Computed properties of HfTiCoIn (P4mm)

The starting structure is a calculated one from the Alexandria database (agm005193001).

How was it computed?
Structure relaxed by PBEsol in our DFT code. Also run on that structure: the hybrid HSE06 (our DFT code) and r2SCAN (VASP). Relaxed separately: the machine-learned potential PET-OMat-S.

Computing times, on virtual CPUs of a shared Intel Xeon server
Method | k-points | One run
PBEsol (our DFT code) | 13×13×5 | 84 s on 2 CPUs
r2SCAN (VASP) | 13×13×5 | not given
HSE06 (our DFT code) | 12×12×5 | 5.1 min on 8 CPUs
PET-OMat-S | n/a | under 1 s on 1 CPU
One run is the wall time to compute the 4-atom cell from scratch, at fixed geometry with those k-points, plus any analysis of its bands, orbitals and charges, which differs between methods.

PBEsol: This metal's shear constants change too much with the k-mesh or smearing to give. HSE06 tends to make a metal's bands too wide and its moments too large, so a GGA is often nearer to measurement. The density of states is a broadened average over interpolated bands, and can be 20% or more from the value at the Fermi level itself. The spins were started parallel, and another order may lie lower.

Where are the atoms?
The crystal is tetragonal (P4mm). Its primitive cell in POSCAR format:
HfTiCoIn
1.0
2.9536 0 0
0 2.9536 0
0 0 7.712
Ti Co In Hf
1 1 1 1
Direct
0 0 0.4078
0.5 0.5 0.224
0.5 0.5 0.6917
0 0 0.9987

What does the calculation predict?
Property | PBEsol | HSE06 | PET-OMat-S | r2SCAN
Formation energy (eV/atom) | −0.261 | n/a | −0.233 | n/a
Spin moment per atom (μB) | 0.19 | 0.36 | n/a | 0.36
Volume per atom (Å³) | 16.82 | n/a | 17.48 | n/a
Bulk modulus (GPa) | 126 | n/a | 114 | n/a
Density of states at E_F (states/eV per atom) | 1.19 | 0.54 | n/a | 0.80
Highest phonon at Γ (cm⁻¹) | 210 | n/a | 214 | n/a

It has no band gap in PBEsol, and the states at the Fermi level are mainly Ti d, Hf d and Co d. It has none in HSE06 either. With 18×18×7 k-points in place of 13×13×5, PBEsol gives a spin moment per atom of 0.15 μB. r2SCAN in our DFT code has no result, as it relaxes the parent to another structure.

What is known of its stability?
At 0 K, PET-OMat-S finds no imaginary vibration in a supercell of 64 atoms.